Relaxed structures: GaAlN2

One point defect at a time was put into strained GaAlN2: Ga-on-Al antisite; Al-on-Ga antisite. The perfect cell has 36 atoms. Its lattice was held, and the atoms relaxed.

A neutral Ga-on-Al antisite in GaAlN2 (P3m1), under -2% of biaxial strain in the (0001) plane, 36-atom cell, relaxed in PBEsol (Quantum ESPRESSO):
{"group": "R3m", "cell": {"a": 9.249, "c": 15.461}, "sites": [["Al", "3a", 0, 0, 0.4999], ["Al", "3a", 0, 0, 0.833], ["Al", "18c", 0.0006, 0.3333, 0.4999], ["Ga", "3a", 0, 0, 0.1674], ["Ga", "9b", 0.2216, 0.4433, 0.0015], ["Ga", "9b", 0.2221, 0.4442, 0.6668], ["Ga", "9b", 0.2222, 0.4443, 0.3341], ["N", "3a", 0, 0, 0.2924], ["N", "3a", 0, 0, 0.6222], ["N", "3a", 0, 0, 0.9554], ["N", "9b", 0.2198, 0.4396, 0.7925], ["N", "9b", 0.2221, 0.4442, 0.1276], ["N", "9b", 0.2222, 0.1111, 0.7937], ["N", "18c", 0.0001, 0.333, 0.2886]]}

A neutral Al-on-Ga antisite in GaAlN2 (P3m1), under -2% of biaxial strain in the (0001) plane, 36-atom cell, relaxed in PBEsol (Quantum ESPRESSO):
{"group": "R3m", "cell": {"a": 9.249, "c": 15.461}, "sites": [["Al", "3a", 0, 0, 0.8891], ["Al", "9b", 0.1107, 0.2213, 0.0547], ["Al", "9b", 0.1109, 0.2217, 0.7228], ["Al", "9b", 0.1111, 0.2222, 0.3889], ["Ga", "3a", 0, 0, 0.2231], ["Ga", "3a", 0, 0, 0.5565], ["Ga", "18c", 0, 0.3328, 0.8897], ["N", "3a", 0, 0, 0.0126], ["N", "3a", 0, 0, 0.3493], ["N", "3a", 0, 0, 0.6828], ["N", "9b", 0.1087, 0.2173, 0.8456], ["N", "9b", 0.111, 0.2221, 0.1774], ["N", "9b", 0.111, 0.2221, 0.5111], ["N", "18c", 0.0001, 0.3331, 0.6829]]}
